Relaxed structures: Au4Ag3Al

One point defect at a time was put into Au4Ag3Al: Ag vacancy (site 1 of 2); Al-on-Au antisite (12-fold site); Ag-on-Au antisite (13-fold site). The perfect cell has 32 atoms. Its lattice was held, and the atoms relaxed.

Au4Ag3Al (P4/mmm), relaxed in PBEsol:
{"group": "P4/mmm", "cell": {"a": 2.971, "c": 15.015}, "sites": [["Ag", "1a", 0, 0, 0], ["Ag", "2g", 0, 0, 0.256], ["Al", "1b", 0, 0, 0.5], ["Au", "2h", 0.5, 0.5, 0.128], ["Au", "2h", 0.5, 0.5, 0.3901]]}

A neutral Ag vacancy (site 1 of 2) in Au4Ag3Al (P4/mmm), 32-atom cell, relaxed in r2SCAN:
{"group": "I4/mmm", "cell": {"a": 5.976, "c": 30.58}, "sites": [["Ag", "2b", 0, 0, 0.5], ["Ag", "4c", 0, 0.5, 0], ["Ag", "4e", 0, 0, 0.1282], ["Ag", "4e", 0, 0, 0.3733], ["Ag", "8g", 0, 0.5, 0.1271], ["Al", "4d", 0, 0.5, 0.25], ["Al", "4e", 0, 0, 0.2496], ["Au", "16m", 0.2441, 0.2441, 0.0625], ["Au", "16m", 0.2492, 0.2492, 0.3045]]}

A neutral Ag vacancy (site 1 of 2) in Au4Ag3Al (P4/mmm), 32-atom cell, relaxed in PBEsol:
{"group": "I4/mmm", "cell": {"a": 5.941, "c": 30.031}, "sites": [["Ag", "2b", 0, 0, 0.5], ["Ag", "4c", 0, 0.5, 0], ["Ag", "4e", 0, 0, 0.1277], ["Ag", "4e", 0, 0, 0.3741], ["Ag", "8g", 0, 0.5, 0.1265], ["Al", "4d", 0, 0.5, 0.25], ["Al", "4e", 0, 0, 0.2494], ["Au", "16m", 0.2439, 0.2439, 0.0621], ["Au", "16m", 0.2489, 0.2489, 0.3055]]}

A neutral Al-on-Au antisite (12-fold site) in Au4Ag3Al (P4/mmm), 32-atom cell, relaxed in r2SCAN:
{"group": "I4mm", "cell": {"a": 5.976, "c": 30.58}, "sites": [["Ag", "8c", 0.2458, 0.2458, 0.3781], ["Ag", "8c", 0.2458, 0.2458, 0.2507], ["Ag", "8c", 0.2492, 0.2492, 0.6214], ["Al", "2a", 0, 0, 0.3147], ["Al", "8c", 0.249, 0.249, 0.9997], ["Au", "2a", 0, 0, 0.0537], ["Au", "2a", 0, 0, 0.1849], ["Au", "2a", 0, 0, 0.447], ["Au", "2a", 0, 0, 0.5538], ["Au", "2a", 0, 0, 0.6867], ["Au", "2a", 0, 0, 0.8145], ["Au", "2a", 0, 0, 0.9449], ["Au", "4b", 0, 0.5, 0.0539], ["Au", "4b", 0, 0.5, 0.186], ["Au", "4b", 0, 0.5, 0.3145], ["Au", "4b", 0, 0.5, 0.4456]]}

A neutral Al-on-Au antisite (12-fold site) in Au4Ag3Al (P4/mmm), 32-atom cell, relaxed in PBEsol:
{"group": "I4mm", "cell": {"a": 5.941, "c": 30.031}, "sites": [["Ag", "8c", 0.2461, 0.2461, 0.3775], ["Ag", "8c", 0.2461, 0.2461, 0.2507], ["Ag", "8c", 0.2492, 0.2492, 0.6219], ["Al", "2a", 0, 0, 0.3144], ["Al", "8c", 0.249, 0.249, 0.9998], ["Au", "2a", 0, 0, 0.0547], ["Au", "2a", 0, 0, 0.1853], ["Au", "2a", 0, 0, 0.4461], ["Au", "2a", 0, 0, 0.5545], ["Au", "2a", 0, 0, 0.6868], ["Au", "2a", 0, 0, 0.8142], ["Au", "2a", 0, 0, 0.9442], ["Au", "4b", 0, 0.5, 0.0549], ["Au", "4b", 0, 0.5, 0.1863], ["Au", "4b", 0, 0.5, 0.3142], ["Au", "4b", 0, 0.5, 0.4446]]}

A neutral Ag-on-Au antisite (13-fold site) in Au4Ag3Al (P4/mmm), 32-atom cell, relaxed in r2SCAN:
{"group": "I4mm", "cell": {"a": 5.976, "c": 30.58}, "sites": [["Ag", "2a", 0, 0, 0.4417], ["Ag", "8c", 0.2483, 0.2483, 0.8784], ["Ag", "8c", 0.2493, 0.2493, 0.2501], ["Ag", "8c", 0.2494, 0.2494, 0.6216], ["Al", "8c", 0.2497, 0.2497, 0.0003], ["Au", "2a", 0, 0, 0.0536], ["Au", "2a", 0, 0, 0.1857], ["Au", "2a", 0, 0, 0.315], ["Au", "2a", 0, 0, 0.5522], ["Au", "2a", 0, 0, 0.686], ["Au", "2a", 0, 0, 0.8137], ["Au", "2a", 0, 0, 0.9457], ["Au", "4b", 0, 0.5, 0.0554], ["Au", "4b", 0, 0.5, 0.1858], ["Au", "4b", 0, 0.5, 0.3143], ["Au", "4b", 0, 0.5, 0.4469]]}

A neutral Ag-on-Au antisite (13-fold site) in Au4Ag3Al (P4/mmm), 32-atom cell, relaxed in PBEsol:
{"group": "I4mm", "cell": {"a": 5.941, "c": 30.031}, "sites": [["Ag", "2a", 0, 0, 0.4415], ["Ag", "8c", 0.2485, 0.2485, 0.878], ["Ag", "8c", 0.2493, 0.2493, 0.2501], ["Ag", "8c", 0.2495, 0.2495, 0.6221], ["Al", "8c", 0.25, 0.25, 0.5002], ["Au", "2a", 0, 0, 0.0545], ["Au", "2a", 0, 0, 0.186], ["Au", "2a", 0, 0, 0.3146], ["Au", "2a", 0, 0, 0.5535], ["Au", "2a", 0, 0, 0.6862], ["Au", "2a", 0, 0, 0.8135], ["Au", "2a", 0, 0, 0.945], ["Au", "4b", 0, 0.5, 0.056], ["Au", "4b", 0, 0.5, 0.1861], ["Au", "4b", 0, 0.5, 0.314], ["Au", "4b", 0, 0.5, 0.4458]]}
